Relaxed structures: InSe

A uniaxial stress strained a sheet of InSe along a shortest lattice vector. Positive strain is tensile. The atoms and the rest of the lattice relaxed, so that the only stress is the imposed one.

A sheet of InSe, relaxed in PBEsol+D3(BJ) (GPAW):
4
Lattice="3.9384 0 0 -1.9692 3.4107 0 0 0 18.389" pbc="T T F"
Se 1.969 1.137 6.517
In 0 2.274 7.822
In 0 2.274 10.567
Se 1.969 1.137 11.872

A sheet of InSe, -0.8% uniaxial strain along a shortest lattice vector, relaxed in r2SCAN (VASP):
4
Lattice="4.0034 0 0 -2.0017 3.5029 0 0 0 18.389" pbc="T T F"
Se 2.002 1.163 6.525
In 0 2.34 7.796
In 0 2.34 10.593
Se 2.002 1.163 11.865

A sheet of InSe, -0.8% uniaxial strain along a shortest lattice vector, relaxed in PBEsol (Quantum ESPRESSO):
4
Lattice="3.959 0 0 -1.9795 3.4641 0 0 0 18.389" pbc="T T F"
Se 1.98 1.15 6.517
In 0 2.314 7.809
In 0 2.314 10.58
Se 1.98 1.15 11.872

A sheet of InSe, -0.8% uniaxial strain along a shortest lattice vector, relaxed in PBEsol+D3(BJ) (GPAW):
4
Lattice="3.9069 0 0 -1.9535 3.4186 0 0 0 18.389" pbc="T T F"
Se 1.953 1.135 6.511
In 0 2.284 7.822
In 0 2.284 10.567
Se 1.953 1.135 11.878

A sheet of InSe, +0.8% uniaxial strain along a shortest lattice vector, relaxed in r2SCAN (VASP):
4
Lattice="4.0679 0 0 -2.034 3.4872 0 0 0 18.389" pbc="T T F"
Se 2.034 1.167 6.537
In 0 2.321 7.796
In 0 2.321 10.593
Se 2.034 1.167 11.852

A sheet of InSe, +0.8% uniaxial strain along a shortest lattice vector, relaxed in PBEsol (Quantum ESPRESSO):
4
Lattice="4.0229 0 0 -2.0114 3.4482 0 0 0 18.389" pbc="T T F"
Se 2.011 1.154 6.529
In 0 2.294 7.809
In 0 2.294 10.58
Se 2.011 1.154 11.86

A sheet of InSe, +0.8% uniaxial strain along a shortest lattice vector, relaxed in PBEsol+D3(BJ) (GPAW):
4
Lattice="3.9699 0 0 -1.985 3.4027 0 0 0 18.389" pbc="T T F"
Se 1.985 1.139 6.522
In 0 2.264 7.821
In 0 2.264 10.568
Se 1.985 1.139 11.867

A sheet of InSe, +1.6% uniaxial strain along a shortest lattice vector, relaxed in r2SCAN (VASP):
4
Lattice="4.1002 0 0 -2.0501 3.4785 0 0 0 18.389" pbc="T T F"
Se 2.05 1.168 6.542
In 0 2.311 7.795
In 0 2.311 10.594
Se 2.05 1.168 11.847

A sheet of InSe, +1.6% uniaxial strain along a shortest lattice vector, relaxed in PBEsol (Quantum ESPRESSO):
4
Lattice="4.0548 0 0 -2.0274 3.44 0 0 0 18.389" pbc="T T F"
Se 2.027 1.155 6.535
In 0 2.285 7.808
In 0 2.285 10.581
Se 2.027 1.155 11.854

A sheet of InSe, +1.6% uniaxial strain along a shortest lattice vector, relaxed in PBEsol+D3(BJ) (GPAW):
4
Lattice="4.0014 0 0 -2.0007 3.3945 0 0 0 18.389" pbc="T T F"
Se 2.001 1.141 6.528
In 0 2.254 7.821
In 0 2.254 10.568
Se 2.001 1.141 11.861

A sheet of InSe, +1.6% uniaxial strain along a shortest lattice vector, other dimensions held, relaxed in r2SCAN (VASP):
4
Lattice="4.1002 0 0 -2.0501 3.495 0 0 0 18.389" pbc="T T F"
Se 2.05 1.171 6.547
In 0 2.324 7.795
In 0 2.324 10.594
Se 2.05 1.171 11.842

A sheet of InSe, +1.6% uniaxial strain along a shortest lattice vector, other dimensions held, relaxed in PBEsol (Quantum ESPRESSO):
4
Lattice="4.0548 0 0 -2.0274 3.4562 0 0 0 18.389" pbc="T T F"
Se 2.027 1.159 6.54
In 0 2.297 7.808
In 0 2.297 10.581
Se 2.027 1.159 11.849

A sheet of InSe, +1.6% uniaxial strain along a shortest lattice vector, other dimensions held, relaxed in PBEsol+D3(BJ) (GPAW):
4
Lattice="4.0014 0 0 -2.0007 3.4108 0 0 0 18.389" pbc="T T F"
Se 2.001 1.144 6.533
In 0 2.267 7.821
In 0 2.267 10.568
Se 2.001 1.144 11.856
